Relaxed structures: MgTe

In MgTe, one Mg atom in 24 was replaced by Ti, Fe or Mo. All runs used one cell of 48 atoms, in which the atoms and the lattice relaxed.

Ti substituting for Mg in MgTe (P63mc), 1 in 24, spin-polarized, relaxed in r2SCAN (our DFT code):
{"group": "R3", "cell": {"a": 15.864, "c": 22.371}, "sites": [["Mg", "3a", 0, 0, 0.0007], ["Mg", "3a", 0, 0, 0.3343], ["Mg", "9b", 0, 0.1671, 0.8346], ["Mg", "9b", 0.0001, 0.6667, 0.1677], ["Mg", "9b", 0.0007, 0.5004, 0.0009], ["Mg", "9b", 0.1666, 0, 0.1676], ["Mg", "9b", 0.1666, 0.8332, 0.001], ["Mg", "9b", 0.1666, 0.4999, 0.1677], ["Mg", "9b", 0.1669, 0.8329, 0.6677], ["Te", "3a", 0, 0, 0.2089], ["Te", "3a", 0, 0, 0.5423], ["Te", "3a", 0, 0, 0.8752], ["Te", "9b", 0, 0.6666, 0.0423], ["Te", "9b", 0.0001, 0.5002, 0.209], ["Te", "9b", 0.0001, 0.5, 0.8755], ["Te", "9b", 0.0003, 0.1666, 0.0422], ["Te", "9b", 0.1656, 0.4989, 0.3758], ["Te", "9b", 0.1666, 0.0003, 0.3757], ["Te", "9b", 0.1667, 0.8331, 0.8756], ["Ti", "3a", 0, 0, 0.6686]]}

Ti substituting for Mg in MgTe (P63mc), 1 in 24, spin-polarized, relaxed in PBEsol (our DFT code):
{"group": "R3", "cell": {"a": 15.801, "c": 22.22}, "sites": [["Mg", "3a", 0, 0, 0.001], ["Mg", "3a", 0, 0, 0.3344], ["Mg", "9b", 0, 0.6665, 0.8344], ["Mg", "9b", 0.0001, 0.1668, 0.8343], ["Mg", "9b", 0.0003, 0.5002, 0.0012], ["Mg", "9b", 0.1664, 0.0001, 0.5016], ["Mg", "9b", 0.1666, 0.8331, 0.6676], ["Mg", "9b", 0.1667, 0.3335, 0.0011], ["Mg", "9b", 0.1667, 0, 0.1677], ["Te", "3a", 0, 0, 0.2088], ["Te", "3a", 0, 0, 0.5442], ["Te", "3a", 0, 0, 0.8754], ["Te", "9b", 0.0001, 0.1654, 0.7083], ["Te", "9b", 0.0001, 0.6666, 0.7088], ["Te", "9b", 0.0001, 0.5, 0.8756], ["Te", "9b", 0.1665, 0, 0.3758], ["Te", "9b", 0.1666, 0.4999, 0.7087], ["Te", "9b", 0.1667, 0.8333, 0.8754], ["Te", "9b", 0.1667, 0.8333, 0.5419], ["Ti", "3a", 0, 0, 0.6688]]}

Ti substituting for Mg in MgTe (P63mc), 1 in 24, spin-polarized, relaxed in r2SCAN+rVV10 (our DFT code):
{"group": "R3", "cell": {"a": 15.797, "c": 22.285}, "sites": [["Mg", "3a", 0, 0, 0.1673], ["Mg", "3a", 0, 0, 0.501], ["Mg", "9b", 0, 0.1671, 0.0012], ["Mg", "9b", 0.0001, 0.6667, 0.3343], ["Mg", "9b", 0.0008, 0.5004, 0.1676], ["Mg", "9b", 0.1666, 0, 0.3342], ["Mg", "9b", 0.1666, 0.8332, 0.1677], ["Mg", "9b", 0.1667, 0, 0.6678], ["Mg", "9b", 0.1669, 0.8329, 0.8343], ["Te", "3a", 0, 0, 0.0418], ["Te", "3a", 0, 0, 0.3756], ["Te", "3a", 0, 0, 0.7092], ["Te", "9b", 0.0001, 0.6667, 0.5423], ["Te", "9b", 0.0001, 0.5002, 0.3757], ["Te", "9b", 0.0001, 0.5, 0.0422], ["Te", "9b", 0.0003, 0.1666, 0.2089], ["Te", "9b", 0.1656, 0.4989, 0.5424], ["Te", "9b", 0.1666, 0.0003, 0.5424], ["Te", "9b", 0.1667, 0.8331, 0.0423], ["Ti", "3a", 0, 0, 0.8354]]}

Ti substituting for Mg in MgTe (P63mc), 1 in 24, spin-polarized, relaxed in HSE06 (VASP):
{"group": "R3", "cell": {"a": 15.848, "c": 22.328}, "sites": [["Mg", "3a", 0, 0, 0.0007], ["Mg", "3a", 0, 0, 0.3344], ["Mg", "9b", 0, 0.1665, 0.1677], ["Mg", "9b", 0.0001, 0.6667, 0.1677], ["Mg", "9b", 0.0009, 0.5004, 0.0009], ["Mg", "9b", 0.1661, 0.4994, 0.5014], ["Mg", "9b", 0.1665, 0.8332, 0.0011], ["Mg", "9b", 0.1666, 0.4999, 0.1676], ["Mg", "9b", 0.1671, 0.3342, 0.6678], ["Te", "3a", 0, 0, 0.2089], ["Te", "3a", 0, 0, 0.5417], ["Te", "3a", 0, 0, 0.8751], ["Te", "9b", 0.0001, 0.5, 0.8754], ["Te", "9b", 0.0001, 0.6668, 0.3756], ["Te", "9b", 0.0002, 0.5002, 0.209], ["Te", "9b", 0.0004, 0.1665, 0.0422], ["Te", "9b", 0.1647, 0.4979, 0.376], ["Te", "9b", 0.1667, 0.0004, 0.3755], ["Te", "9b", "1/6", 0.8331, 0.8756], ["Ti", "3a", 0, 0, 0.6687]]}

Ti substituting for Mg in MgTe (P63mc), 1 in 24, spin-polarized, relaxed in r2SCANh (VASP):
{"group": "R3", "cell": {"a": 15.823, "c": 22.297}, "sites": [["Mg", "3a", 0, 0, 0.0006], ["Mg", "3a", 0, 0, 0.3344], ["Mg", "9b", 0, 0.1672, 0.8347], ["Mg", "9b", 0.0001, 0.6667, 0.1677], ["Mg", "9b", 0.0009, 0.5004, 0.0009], ["Mg", "9b", 0.1665, 0.4998, 0.1676], ["Mg", "9b", 0.1665, 0, 0.1677], ["Mg", "9b", 0.1665, 0.8332, 0.0011], ["Mg", "9b", 0.1671, 0.8328, 0.6678], ["Te", "3a", 0, 0, 0.209], ["Te", "3a", 0, 0, 0.5415], ["Te", "3a", 0, 0, 0.8751], ["Te", "9b", 0.0001, 0.5, 0.8755], ["Te", "9b", 0.0001, 0.6668, 0.3756], ["Te", "9b", 0.0002, 0.5002, 0.2091], ["Te", "9b", 0.0004, 0.1665, 0.0422], ["Te", "9b", 0.1647, 0.498, 0.376], ["Te", "9b", 0.1667, 0.8331, 0.8757], ["Te", "9b", 0.1667, 0.0004, 0.3755], ["Ti", "3a", 0, 0, 0.6685]]}

Fe substituting for Mg in MgTe (P63mc), 1 in 24, spin-polarized, relaxed in r2SCAN (our DFT code):
{"group": "R3", "cell": {"a": 15.82, "c": 22.33}, "sites": [["Fe", "3a", 0, 0, 0.8338], ["Mg", "3a", 0, 0, 0.1684], ["Mg", "3a", 0, 0, 0.501], ["Mg", "9b", 0.0001, 0.1655, 0.9999], ["Mg", "9b", 0.0001, 0.6667, 0.0011], ["Mg", "9b", 0.0021, 0.5012, 0.5006], ["Mg", "9b", 0.1658, 0.0001, 0.6686], ["Mg", "9b", 0.1662, 0.3335, 0.1677], ["Mg", "9b", 0.1664, 0.4997, 0.0011], ["Mg", "9b", 0.1675, 0.8322, 0.5014], ["Te", "3a", 0, 0, 0.0431], ["Te", "3a", 0, 0, 0.3756], ["Te", "3a", 0, 0, 0.7135], ["Te", "9b", 0.0002, 0.1599, 0.8739], ["Te", "9b", 0.0002, 0.6671, 0.209], ["Te", "9b", 0.0007, 0.5, 0.7088], ["Te", "9b", 0.001, 0.1674, 0.5429], ["Te", "9b", 0.1663, 0.4985, 0.8757], ["Te", "9b", 0.1666, 0.3339, 0.7084], ["Te", "9b", 0.1667, 0.8333, 0.376]]}

Fe substituting for Mg in MgTe (P63mc), 1 in 24, spin-polarized, relaxed in PBEsol (our DFT code):
{"group": "R3", "cell": {"a": 15.752, "c": 22.181}, "sites": [["Fe", "3a", 0, 0, 0.6669], ["Mg", "3a", 0, 0, 0.0023], ["Mg", "3a", 0, 0, 0.3343], ["Mg", "9b", 0.0001, 0.6667, 0.8346], ["Mg", "9b", 0.0002, 0.1651, 0.8327], ["Mg", "9b", 0.003, 0.5015, 0.3338], ["Mg", "9b", 0.1654, 0.0001, 0.5023], ["Mg", "9b", 0.1661, 0.3335, 0.0012], ["Mg", "9b", 0.1662, 0.4994, 0.8345], ["Mg", "9b", 0.1681, 0.8319, 0.3352], ["Te", "3a", 0, 0, 0.2086], ["Te", "3a", 0, 0, 0.5487], ["Te", "3a", 0, 0, 0.8768], ["Te", "9b", 0.0002, 0.6673, 0.0422], ["Te", "9b", 0.0003, 0.157, 0.7063], ["Te", "9b", 0.001, 0.5, 0.542], ["Te", "9b", 0.0013, 0.1677, 0.3763], ["Te", "9b", 0.1661, 0.4978, 0.7089], ["Te", "9b", 0.1665, 0.3341, 0.5413], ["Te", "9b", 0.1667, 0.8332, 0.2095]]}

Fe substituting for Mg in MgTe (P63mc), 1 in 24, spin-polarized, relaxed in r2SCAN+rVV10 (our DFT code):
{"group": "R3", "cell": {"a": 15.752, "c": 22.247}, "sites": [["Fe", "3a", 0, 0, 0.8338], ["Mg", "3a", 0, 0, 0.1684], ["Mg", "3a", 0, 0, 0.501], ["Mg", "9b", 0.0001, 0.1655, 0.9998], ["Mg", "9b", 0.0001, 0.6667, 0.0011], ["Mg", "9b", 0.0022, 0.5012, 0.5005], ["Mg", "9b", 0.1657, 0.0001, 0.6686], ["Mg", "9b", 0.1662, 0.3334, 0.1677], ["Mg", "9b", 0.1663, 0.4996, 0.001], ["Mg", "9b", 0.1676, 0.8322, 0.5015], ["Te", "3a", 0, 0, 0.0432], ["Te", "3a", 0, 0, 0.3756], ["Te", "3a", 0, 0, 0.7136], ["Te", "9b", 0.0002, 0.6671, 0.209], ["Te", "9b", 0.0002, 0.1597, 0.8738], ["Te", "9b", 0.0007, 0.5, 0.7088], ["Te", "9b", 0.001, 0.1674, 0.5429], ["Te", "9b", 0.1663, 0.4984, 0.8757], ["Te", "9b", 0.1666, 0.3339, 0.7084], ["Te", "9b", 0.1667, 0.8332, 0.376]]}

Mo substituting for Mg in MgTe (P63mc), 1 in 24, spin-polarized, relaxed in r2SCAN (our DFT code):
{"group": "R3", "cell": {"a": 15.911, "c": 22.2}, "sites": [["Mg", "3a", 0, 0, 0.3351], ["Mg", "3a", 0, 0, 0.9977], ["Mg", "9b", 0.0006, 0.1686, 0.8321], ["Mg", "9b", 0.0011, 0.6668, 0.8345], ["Mg", "9b", 0.0042, 0.5025, 0.0021], ["Mg", "9b", 0.1659, 0.0001, 0.1669], ["Mg", "9b", 0.1667, 0.3343, 0.0015], ["Mg", "9b", 0.1669, 0.4997, 0.1716], ["Mg", "9b", 0.1674, 0.831, 0.667], ["Mo", "3a", 0, 0, 0.6749], ["Te", "3a", 0, 0, 0.2091], ["Te", "3a", 0, 0, 0.5503], ["Te", "3a", 0, 0, 0.8706], ["Te", "9b", 0.0002, 0.1724, 0.7057], ["Te", "9b", 0.0002, 0.6662, 0.7085], ["Te", "9b", 0.0012, 0.1657, 0.0408], ["Te", "9b", 0.002, 0.5011, 0.8759], ["Te", "9b", 0.1656, 0.0015, 0.3782], ["Te", "9b", 0.1663, 0.334, 0.8751], ["Te", "9b", 0.1665, 0.8319, 0.541]]}

Mo substituting for Mg in MgTe (P63mc), 1 in 24, spin-polarized, relaxed in PBEsol (our DFT code):
{"group": "R3", "cell": {"a": 15.864, "c": 21.976}, "sites": [["Mg", "3a", 0, 0, 0.3356], ["Mg", "3a", 0, 0, 0.9958], ["Mg", "9b", 0.0009, 0.1692, 0.8307], ["Mg", "9b", 0.0016, 0.6667, 0.8347], ["Mg", "9b", 0.0053, 0.503, 0.0031], ["Mg", "9b", 0.1655, 0, 0.1666], ["Mg", "9b", 0.1662, 0.0009, 0.5073], ["Mg", "9b", 0.1666, 0.335, 0.0017], ["Mg", "9b", 0.1675, 0.8306, 0.6667], ["Mo", "3a", 0, 0, 0.6791], ["Te", "3a", 0, 0, 0.209], ["Te", "3a", 0, 0, 0.5553], ["Te", "3a", 0, 0, 0.8677], ["Te", "9b", 0.0003, 0.1708, 0.7035], ["Te", "9b", 0.0005, 0.6661, 0.7081], ["Te", "9b", 0.0015, 0.1654, 0.0398], ["Te", "9b", 0.0027, 0.5014, 0.8762], ["Te", "9b", 0.1653, 0.002, 0.3796], ["Te", "9b", 0.166, 0.3341, 0.8745], ["Te", "9b", 0.1665, 0.8315, 0.54]]}

Mo substituting for Mg in MgTe (P63mc), 1 in 24, spin-polarized, relaxed in r2SCAN+rVV10 (our DFT code):
{"group": "R3", "cell": {"a": 15.849, "c": 22.096}, "sites": [["Mg", "3a", 0, 0, 0.1635], ["Mg", "3a", 0, 0, 0.5019], ["Mg", "9b", 0.0006, 0.169, 0.9984], ["Mg", "9b", 0.0013, 0.6668, 0.0012], ["Mg", "9b", 0.0048, 0.5028, 0.1689], ["Mg", "9b", 0.1657, 0.0001, 0.3334], ["Mg", "9b", 0.1667, 0.3345, 0.1682], ["Mg", "9b", 0.1667, 0.0006, 0.6722], ["Mg", "9b", 0.1674, 0.8306, 0.8335], ["Mo", "3a", 0, 0, 0.8431], ["Te", "3a", 0, 0, 0.0362], ["Te", "3a", 0, 0, 0.3757], ["Te", "3a", 0, 0, 0.7182], ["Te", "9b", 0.0002, 0.1729, 0.872], ["Te", "9b", 0.0003, 0.6662, 0.8751], ["Te", "9b", 0.0014, 0.1655, 0.2072], ["Te", "9b", 0.0022, 0.5011, 0.0426], ["Te", "9b", 0.1655, 0.0017, 0.5453], ["Te", "9b", 0.1663, 0.3341, 0.0417], ["Te", "9b", 0.1664, 0.8318, 0.7075]]}

Mo substituting for Mg in MgTe (P63mc), 1 in 24, spin-polarized, relaxed in HSE06 (VASP):
{"group": "R3", "cell": {"a": 15.896, "c": 22.146}, "sites": [["Mg", "3a", 0, 0, 0.1641], ["Mg", "3a", 0, 0, 0.5019], ["Mg", "9b", 0.0006, 0.1688, 0.9987], ["Mg", "9b", 0.0012, 0.6668, 0.0012], ["Mg", "9b", 0.0045, 0.5026, 0.1688], ["Mg", "9b", 0.1658, 0.0001, 0.3336], ["Mg", "9b", 0.1666, 0.3344, 0.1682], ["Mg", "9b", 0.1668, 0.0005, 0.6719], ["Mg", "9b", 0.1675, 0.8308, 0.8337], ["Mo", "3a", 0, 0, 0.8423], ["Te", "3a", 0, 0, 0.0367], ["Te", "3a", 0, 0, 0.3757], ["Te", "3a", 0, 0, 0.7174], ["Te", "9b", 0.0002, 0.173, 0.8722], ["Te", "9b", 0.0002, 0.6662, 0.875], ["Te", "9b", 0.0013, 0.1656, 0.2073], ["Te", "9b", 0.002, 0.5011, 0.0425], ["Te", "9b", 0.1656, 0.0016, 0.545], ["Te", "9b", 0.1663, 0.334, 0.0416], ["Te", "9b", 0.1664, 0.8319, 0.7076]]}

Mo substituting for Mg in MgTe (P63mc), 1 in 24, spin-polarized, relaxed in r2SCANh (VASP):
{"group": "R3", "cell": {"a": 15.868, "c": 22.124}, "sites": [["Mg", "3a", 0, 0, 0.3351], ["Mg", "3a", 0, 0, 0.9975], ["Mg", "9b", 0.0006, 0.1688, 0.8322], ["Mg", "9b", 0.0011, 0.6668, 0.8345], ["Mg", "9b", 0.0044, 0.5026, 0.002], ["Mg", "9b", 0.1658, 0.0001, 0.1669], ["Mg", "9b", 0.1667, 0.3344, 0.0015], ["Mg", "9b", 0.1669, 0.0005, 0.5049], ["Mg", "9b", 0.1674, 0.8308, 0.667], ["Mo", "3a", 0, 0, 0.6753], ["Te", "3a", 0, 0, 0.209], ["Te", "3a", 0, 0, 0.5502], ["Te", "3a", 0, 0, 0.8703], ["Te", "9b", 0.0002, 0.1731, 0.7059], ["Te", "9b", 0.0002, 0.6662, 0.7085], ["Te", "9b", 0.0013, 0.1656, 0.0407], ["Te", "9b", 0.002, 0.501, 0.8758], ["Te", "9b", 0.1656, 0.0015, 0.3782], ["Te", "9b", 0.1664, 0.3341, 0.8751], ["Te", "9b", 0.1664, 0.8319, 0.541]]}
